Relaxed structures: Mn6IrCo

In Mn6IrCo, every Mn atom was replaced by Ni or Re. Each began in the structure of Mn6IrCo, and the atoms and the lattice relaxed within its symmetry.

Mn6IrCo (P4/mmm), relaxed in PBEsol (VASP):
{"group": "P4/mmm", "cell": {"a": 4.973, "c": 3.493}, "sites": [["Co", "1b", 0, 0, 0.5], ["Ir", "1d", 0.5, 0.5, 0.5], ["Mn", "2e", 0, 0.5, 0.5], ["Mn", "4j", 0.2364, 0.2364, 0]]}

Re6IrCo (P4/mmm), relaxed in PBEsol (VASP):
{"group": "P4/mmm", "cell": {"a": 5.409, "c": 3.808}, "sites": [["Co", "1b", 0, 0, 0.5], ["Ir", "1d", 0.5, 0.5, 0.5], ["Re", "2e", 0, 0.5, 0.5], ["Re", "4j", 0.2426, 0.2426, 0]]}

Re6IrCo (P4/mmm), held on the lattice of Mn6IrCo, relaxed in r2SCAN (VASP):
{"group": "P4/mmm", "cell": {"a": 4.993, "c": 3.502}, "sites": [["Co", "1b", 0, 0, 0.5], ["Ir", "1d", 0.5, 0.5, 0.5], ["Re", "2e", 0, 0.5, 0.5], ["Re", "4j", 0.2427, 0.2427, 0]]}

Re6IrCo (P4/mmm), held on the lattice of Mn6IrCo, relaxed in PBEsol (VASP):
{"group": "P4/mmm", "cell": {"a": 4.973, "c": 3.493}, "sites": [["Co", "1b", 0, 0, 0.5], ["Ir", "1d", 0.5, 0.5, 0.5], ["Re", "2e", 0, 0.5, 0.5], ["Re", "4j", 0.243, 0.243, 0]]}
